Relaxed structures: Sr3Ag3Zn8

In Sr3Ag3Zn8, one Zn atom in 16 (5-fold site) was replaced by Al or Ga. All runs used one cell of 28 atoms, in which the atoms and the lattice relaxed.

Sr3Ag3Zn8 (C2/m), relaxed in r2SCAN:
{"group": "C2/m", "cell": {"a": 14.231, "b": 9.411, "c": 4.506, "beta": 108.17}, "sites": [["Ag", "2b", 0, 0.5, 0], ["Ag", "4h", 0, 0.282, 0.5], ["Sr", "2a", 0, 0, 0], ["Sr", "4i", 0.1931, 0.5, 0.6939], ["Zn", "8j", 0.1311, 0.279, 0.1317], ["Zn", "8j", 0.1731, 0.145, 0.6734]]}

Sr3Ag3Zn8 (C2/m), relaxed in PBEsol:
{"group": "C2/m", "cell": {"a": 14.054, "b": 9.346, "c": 4.45, "beta": 108.22}, "sites": [["Ag", "2b", 0, 0.5, 0], ["Ag", "4h", 0, 0.284, 0.5], ["Sr", "2a", 0, 0, 0], ["Sr", "4i", 0.1931, 0.5, 0.6938], ["Zn", "8j", 0.13, 0.2799, 0.1304], ["Zn", "8j", 0.1736, 0.1446, 0.6737]]}

Sr3Ag3Zn8 (C2/m), relaxed in HSE06:
{"group": "C2/m", "cell": {"a": 14.399, "b": 9.543, "c": 4.588, "beta": 108.23}, "sites": [["Ag", "2b", 0, 0.5, 0], ["Ag", "4h", 0, 0.2816, 0.5], ["Sr", "2a", 0, 0, 0], ["Sr", "4i", 0.1924, 0.5, 0.6933], ["Zn", "8j", 0.1295, 0.2799, 0.1303], ["Zn", "8j", 0.1741, 0.1459, 0.6743]]}

Al substituting for Zn (5-fold site) in Sr3Ag3Zn8 (C2/m), 1 in 16, relaxed in r2SCAN:
28
Lattice="2.2627 4.7148 -6.7996 2.2631 -4.6944 -6.7852 -9.0084 0.0004 0.0144" pbc="T T T"
Zn 2.273 -1.343 -11.256
Zn -2.24 -1.345 -11.242
Zn -2.231 1.402 -11.205
Zn 2.263 1.391 -11.223
Sr -4.487 0.003 -9.411
Sr 0.016 -0.037 -9.414
Zn -2.234 -2.075 -8.557
Zn 2.266 -2.073 -8.563
Zn -2.247 2.089 -8.558
Zn 2.277 2.086 -8.576
Sr -6.71 -4.684 -6.771
Sr -2.268 -4.683 -6.762
Ag -4.482 -2.031 -6.766
Ag 0.001 -2.036 -6.768
Ag -2.241 0.011 -6.79
Ag 2.264 0.009 -6.799
Ag -4.492 2.057 -6.802
Ag 0.01 2.057 -6.805
Zn -6.752 -2.064 -4.991
Zn -2.247 -2.04 -4.992
Zn -6.752 2.101 -5.023
Zn -2.246 2.084 -5.019
Sr -4.523 0.034 -4.165
Sr 0.025 0.031 -4.176
Zn -6.75 -1.383 -2.35
Al -2.25 -1.385 -2.342
Zn -2.247 1.329 -2.308
Zn -6.753 1.377 -2.337

Al substituting for Zn (5-fold site) in Sr3Ag3Zn8 (C2/m), 1 in 16, relaxed in PBEsol:
28
Lattice="2.2346 4.6791 -6.7108 2.2348 -4.6572 -6.6955 -8.9037 0.0002 0.0117" pbc="T T T"
Sr -0.01 0.029 -13.385
Zn -2.216 -1.331 -11.084
Zn 2.244 -1.327 -11.098
Zn 2.232 1.383 -11.064
Zn -2.205 1.394 -11.048
Sr -4.437 0.003 -9.29
Sr 0.013 -0.031 -9.289
Zn -2.212 -2.049 -8.431
Zn 2.237 -2.047 -8.441
Zn -2.229 2.062 -8.433
Zn 2.252 2.059 -8.444
Sr -6.635 -4.645 -6.681
Ag -4.436 -2 -6.681
Ag 0.003 -2.005 -6.681
Ag -2.218 0.014 -6.702
Ag 2.236 0.007 -6.708
Ag -4.442 2.025 -6.713
Ag 0.008 2.026 -6.717
Zn -2.221 -2.014 -4.955
Zn -6.673 2.075 -4.973
Zn -2.221 2.059 -4.963
Zn -6.674 -2.038 -4.939
Sr -4.471 0.033 -4.113
Sr 0.024 0.031 -4.123
Zn -6.673 -1.367 -2.328
Al -2.224 -1.376 -2.323
Zn -2.222 1.325 -2.294
Zn -6.675 1.362 -2.318

Al substituting for Zn (5-fold site) in Sr3Ag3Zn8 (C2/m), 1 in 16, relaxed in HSE06:
28
Lattice="2.3014 4.7669 -6.8845 2.3015 -4.7571 -6.8774 -9.1546 0.0002 0.017" pbc="T T T"
Zn -2.274 -1.379 -11.377
Zn 2.314 -1.382 -11.387
Zn 2.305 1.405 -11.36
Zn -2.265 1.412 -11.342
Sr -4.557 0.003 -9.521
Sr 0.02 -0.037 -9.528
Zn -2.268 -2.09 -8.651
Zn 2.305 -2.089 -8.652
Zn -2.275 2.105 -8.65
Zn 2.31 2.101 -8.671
Sr -2.295 -4.746 -6.861
Ag -4.55 -2.065 -6.856
Ag 0 -2.064 -6.858
Ag -2.277 0.006 -6.877
Ag 2.304 0.009 -6.887
Ag -4.564 2.077 -6.886
Ag 0.012 2.082 -6.893
Zn -6.86 -2.081 -5.08
Zn -2.284 -2.062 -5.07
Zn -6.859 2.103 -5.101
Zn -2.283 2.093 -5.104
Sr -4.588 0.021 -4.215
Sr 0.019 0.021 -4.231
Zn -6.86 -1.412 -2.389
Al -2.285 -1.412 -2.383
Zn -6.862 1.402 -2.379
Zn -2.282 1.346 -2.343
Sr -9.126 0.005 0.01

Ga substituting for Zn (5-fold site) in Sr3Ag3Zn8 (C2/m), 1 in 16, relaxed in r2SCAN:
28
Lattice="2.2607 4.6805 -6.7838 2.2601 -4.7082 -6.8033 -9.0003 -0.0006 0.0138" pbc="T T T"
Zn 2.276 1.314 -11.257
Zn -2.239 -1.392 -11.242
Zn 2.27 -1.394 -11.241
Zn -2.245 1.319 -11.242
Sr -4.482 -0.011 -9.41
Sr 0.015 -0.028 -9.423
Zn -2.237 -2.083 -8.571
Zn 2.267 -2.081 -8.564
Zn -2.236 2.071 -8.575
Zn 2.267 2.069 -8.595
Sr -2.252 -4.701 -6.795
Ag -4.479 -2.048 -6.787
Ag 0.001 -2.04 -6.786
Ag -2.237 -0.013 -6.789
Ag 2.258 -0.001 -6.799
Ag -4.488 2.023 -6.782
Ag 0.008 2.013 -6.766
Sr -6.723 4.673 -6.779
Zn -6.745 -2.088 -5.009
Zn -2.246 -2.091 -4.985
Zn -6.745 2.055 -4.994
Zn -2.245 2.055 -5.01
Sr 0.005 -0.013 -4.154
Sr -4.498 -0.012 -4.149
Zn -6.743 -1.376 -2.342
Ga -2.248 -1.346 -2.328
Zn -6.745 1.367 -2.336
Zn -2.245 1.364 -2.316

Ga substituting for Zn (5-fold site) in Sr3Ag3Zn8 (C2/m), 1 in 16, relaxed in PBEsol:
28
Lattice="2.2327 4.6482 -6.6974 2.2322 -4.6671 -6.7108 -8.8957 -0.0005 0.0114" pbc="T T T"
Zn -2.215 -1.372 -11.085
Zn 2.241 -1.372 -11.088
Zn -2.219 1.323 -11.08
Zn 2.245 1.316 -11.094
Sr -4.433 -0.011 -9.289
Sr 0.013 -0.024 -9.299
Zn 2.241 2.043 -8.464
Zn -2.213 -2.056 -8.442
Zn 2.237 -2.053 -8.44
Zn -2.217 2.045 -8.449
Sr -2.231 -4.663 -6.702
Ag -4.431 -2.012 -6.696
Ag 0.001 -2.006 -6.695
Ag -2.214 -0.007 -6.701
Ag 2.232 -0.001 -6.709
Ag -4.438 1.995 -6.698
Ag 0.007 1.988 -6.686
Zn -6.667 -2.054 -4.953
Zn -2.219 2.034 -4.957
Zn -2.22 -2.056 -4.943
Zn -6.667 2.035 -4.948
Sr -4.447 -0.006 -4.098
Sr 0.005 -0.006 -4.101
Zn -6.666 -1.363 -2.324
Ga -2.223 -1.339 -2.31
Zn -6.669 1.353 -2.315
Zn -2.22 1.352 -2.298
Sr -8.876 -0.004 0.007

Ga substituting for Zn (5-fold site) in Sr3Ag3Zn8 (C2/m), 1 in 16, relaxed in HSE06:
28
Lattice="2.3001 4.7361 -6.8717 2.2993 -4.7688 -6.8948 -9.1503 -0.0008 0.0161" pbc="T T T"
Zn -2.273 -1.422 -11.38
Zn 2.311 -1.428 -11.377
Zn -2.28 1.338 -11.379
Zn 2.317 1.335 -11.394
Sr -4.555 -0.011 -9.524
Sr 0.018 -0.032 -9.539
Zn -2.272 -2.097 -8.662
Zn 2.306 -2.095 -8.652
Zn -2.267 2.089 -8.668
Zn 2.301 2.086 -8.692
Sr -2.283 -4.76 -6.889
Ag -4.549 -2.077 -6.875
Ag 0.001 -2.066 -6.875
Ag -2.273 -0.014 -6.878
Ag 2.299 0.001 -6.89
Ag -4.562 2.046 -6.871
Ag 0.01 2.04 -6.859
Sr -6.837 4.725 -6.868
Zn -6.856 -2.102 -5.095
Zn -2.283 -2.106 -5.065
Zn -6.855 2.063 -5.077
Zn -2.282 2.066 -5.099
Sr -4.569 -0.017 -4.203
Sr 0.002 -0.017 -4.211
Zn -6.856 -1.404 -2.383
Ga -2.285 -1.378 -2.373
Zn -6.859 1.391 -2.376
Zn -2.282 1.377 -2.35
